Computed properties of MoIr7 (P-6m2)

MoIr7 was modelled from MoNi7 (P-6m2) by replacing Ni by Co, then replacing Co by Ir.

PBEsol: plane-wave DFT (our DFT code), gave the structure
HSE12s: hybrid DFT (our DFT code), relaxed for itself
PET-OMat-S: machine-learned potential, relaxed for itself

Computing times, on virtual CPUs of a shared AMD EPYC server
Method | k-points | One run
PBEsol (our DFT code) | 9×9×9 | 55 s on 1 CPU
r2SCAN (our DFT code) | 9×9×9 | 49 s on 1 CPU
v2-sregTM (VASP) | 9×9×9 | not given
HSE12s (our DFT code) | 7×7×7 | 52 s on 8 CPUs
PET-OMat-S | n/a | under 1 s on 1 CPU
One run is the wall time to compute the 8-atom cell from scratch, at fixed geometry with those k-points, plus any analysis of its bands, orbitals and charges, which differs between methods.

HSE12s tends to make a metal's bands too wide and its moments too large, so a GGA is often nearer to measurement. HSE12s is a refit of the screened hybrid HSE06, with more exact exchange of half the range. The density of states is a broadened average over interpolated bands, and can be 20% or more from the value at the Fermi level itself.

The crystal is hexagonal (P-6m2). Its primitive cell in extended XYZ format, in Å:
8
Lattice="-2.7357 -4.7383 0 5.4713 0 0 0 0 4.3722" pbc="T T T"
Ir 2.736 -1.579 2.186
Ir 1.371 -2.367 0
Ir 2.736 -0.004 0
Ir 4.1 -2.367 0
Ir -1.356 -3.942 2.186
Ir 0 -1.593 2.186
Ir 1.356 -3.942 2.186
Mo 0 0 0

Property | Method and value
Formation energy (eV/atom) | PBEsol gives −0.118, PET-OMat-S gives −0.129
Volume per atom (Å³) | PBEsol gives 14.17, HSE12s gives 13.97, PET-OMat-S gives 14.60
Bulk modulus (GPa) | PBEsol gives 377, PET-OMat-S gives 328
Density of states at E_F (states/eV per atom) | PBEsol gives 0.96, HSE12s gives 0.69
Shear modulus (GPa) | PBEsol gives 170, PET-OMat-S gives 154
Debye temperature from elasticity (K) | PBEsol gives 391, PET-OMat-S gives 373
Highest phonon at Γ (cm⁻¹) | PBEsol gives 214, PET-OMat-S gives 204

It has no band gap in PBEsol, and the states at the Fermi level are mainly Ir d. It has none in HSE12s either.

At 0 K, PBEsol finds no imaginary vibration at the zone centre.